Crystal record: TiTa2NbAl12 (Pmmm)

The starting structure is that of TiTaAl6 (P4/mmm), with 1/2 of the Ti replaced by Nb in one ordered arrangement.

Method
PBE: plane-wave DFT (VASP), gave the structure
PET-MAD-S 1.6: machine-learned potential, relaxed for itself

Computing times, on virtual CPUs of a shared server
Method | k-points | One run
PBE (VASP) | 9×5×4 | 3.6 min on 2 CPUs
rSCAN (VASP) | 9×5×4 | 5.8 min on 6 CPUs
PET-MAD-S 1.6 | n/a | under 1 s on 1 CPU
One run is the wall time to compute the 16-atom cell from scratch, at fixed geometry with those k-points, plus any analysis of its bands, orbitals and charges, which differs between methods.

The density of states is a broadened average over interpolated bands, and can be 20% or more from the value at the Fermi level itself. The k-mesh alone can make changes of about 3% in the density of states, so its trend here is hardly resolved.

Properties
Formation energy (eV/atom): PBE gives −0.370, PET-MAD-S 1.6 gives −0.417
Volume per atom (Å³): PBE gives 15.96, PET-MAD-S 1.6 gives 15.65
Bulk modulus (GPa): PET-MAD-S 1.6 gives 120
Density of states within 0.4 eV of E_F (states/eV per atom): PBE gives 0.25

It has no band gap in PBE, and the states at the Fermi level are mainly Ta d and Ti d.

Stability
At 0 K, PET-MAD-S 1.6 finds no imaginary vibration in a supercell of 32 atoms.

Structure
Orthorhombic, Pmmm (No. 47), with a = 3.850 Å, b = 7.703 Å, c = 8.609 Å
Al 1f (1/2, 1/2, 0), 2n (0, 0.253, 1/2), 4v (1/2, 0.250, 0.250), 2r (0, 1/2, 0.251), 1b (1/2, 0, 0), 2q (0, 0, 0.250)
Ti 1h (1/2, 1/2, 1/2)
Nb 1d (1/2, 0, 1/2)
Ta 2m (0, 0.250, 0)